Ti5VRh6 (Immm)

The starting structure is a calculated one from the Alexandria database (agm006068082).

Our DFT code relaxed the cell in r2SCAN, with our DFT code's soft PAW datasets, plane waves to 500 eV, Gaussian smearing of 0.1 eV. That geometry also served for the hybrid HSE06 (our DFT code). A copy was also relaxed with PBEsol (our DFT code) and the machine-learned potential PET-OMat-S.

Computing times, on virtual CPUs of a shared Intel Xeon server
Method | k-points | One run
r2SCAN (our DFT code) | 8×8×8 | 3.4 min on 1 CPU
r2SCAN (VASP) | 8×8×8 | not given
PBEsol (our DFT code) | 8×8×8 | 2.7 min on 1 CPU
r2SCAN (our DFT code, second run) | 8×8×8 | 2.8 min on 1 CPU
HSE06 (our DFT code) | 8×8×8 | 1.8 min on 16 CPUs
HISS (our DFT code) | 8×8×8 | 98 s on 16 CPUs
PET-OMat-S | n/a | under 1 s on 1 CPU
One run is the wall time to compute the 12-atom cell from scratch, at fixed geometry with those k-points, plus any analysis of its bands, orbitals and charges, which differs between methods.

HSE06 tends to make a metal's bands too wide and its moments too large, so a GGA is often nearer to measurement. The density of states is a broadened average over interpolated bands, and can be 20% or more from the value at the Fermi level itself.

Property | Method and value
Formation energy (eV/atom) | r2SCAN gives −0.779, PBEsol gives −0.722, PET-OMat-S gives −0.711
Volume per atom (Å³) | r2SCAN gives 14.48, PBEsol gives 14.21, PET-OMat-S gives 14.77
Bulk modulus (GPa) | PBEsol gives 217, PET-OMat-S gives 188
Density of states within 0.4 eV of E_F (states/eV per atom) | r2SCAN gives 0.70, HSE06 gives 0.46, PBEsol gives 0.76
Shear modulus (GPa) | PBEsol gives 78, PET-OMat-S gives 70
Debye temperature from elasticity (K) | PBEsol gives 410, PET-OMat-S gives 391
Highest phonon at Γ (cm⁻¹) | PBEsol gives 307, PET-OMat-S gives 292

It has no band gap in r2SCAN, and the states at the Fermi level are mainly Ti d, V d and Rh d. It has none in HSE06 or HISS either.

At 0 K, PBEsol finds no imaginary vibration at the zone centre.

The crystal is orthorhombic, Immm (No. 71), with a = 4.157 Å, b = 6.880 Å, c = 12.152 Å. Its sites are Ti 2a (0, 0, 0), 4i (0, 0, 0.3610), 4j (1/2, 0, 0.1849); V 2d (0, 1/2, 0); Rh 4h (1/2, 0.216, 0), 8l (0, 0.230, 0.1668).